Relaxed structures: CuSnS2

Sheets with different numbers of (001) layers were taken from layered CuSnS2, stacked as in the bulk. Indices refer to the conventional cell of the ordered crystal (P4mm). Each sheet stands free in vacuum, and its atoms and in-plane lattice relaxed.

A sheet of CuSnS2 (P4mm), 1 layer, relaxed in rev-vdW-DF2 (VASP):
4
Lattice="4.5495 0 0 0 4.5495 0 0 0 14.6826" pbc="T T F"
Sn 2.275 2.275 6.48
S 2.275 0 7.958
S 0 2.275 7.958
Cu 0 0 8.355

A sheet of CuSnS2 (P4mm), 2 layers, relaxed in rev-vdW-DF2 (VASP):
8
Lattice="4.596 0 0 0 4.596 0 0 0 18.4156" pbc="T T F"
Sn 2.298 2.298 6.381
S 2.298 0 7.835
S 0 2.298 7.835
Cu 0 0 8.137
Sn 2.298 2.298 10.382
S 2.298 0 11.849
S 0 2.298 11.849
Cu 0 0 12.168

A sheet of CuSnS2 (P4mm), 3 layers, relaxed in rev-vdW-DF2 (VASP):
12
Lattice="4.6436 0 0 0 4.6436 0 0 0 22.1485" pbc="T T F"
Sn 2.322 2.322 6.468
S 2.322 0 7.898
S 0 2.322 7.898
Cu 0 0 8.166
Sn 2.322 2.322 10.342
S 2.322 0 11.782
S 0 2.322 11.782
Cu 0 0 11.947
Sn 2.322 2.322 14.124
S 2.322 0 15.471
S 0 2.322 15.471
Cu 0 0 15.703

A sheet of CuSnS2 (P4mm), 5 layers, relaxed in rev-vdW-DF2 (VASP):
20
Lattice="4.6506 0 0 0 4.6506 0 0 0 29.6144" pbc="T T F"
Sn 2.325 2.325 6.494
S 2.325 0 7.921
S 0 2.325 7.921
Cu 0 0 8.192
Sn 2.325 2.325 10.363
S 2.325 0 11.865
S 0 2.325 11.865
Cu 0 0 11.984
Sn 2.325 2.325 14.051
S 2.325 0 15.58
S 0 2.325 15.58
Cu 0 0 15.716
Sn 2.325 2.325 17.712
S 2.325 0 19.169
S 0 2.325 19.169
Cu 0 0 19.318
Sn 2.325 2.325 21.481
S 2.325 0 22.822
S 0 2.325 22.822
Cu 0 0 23.056
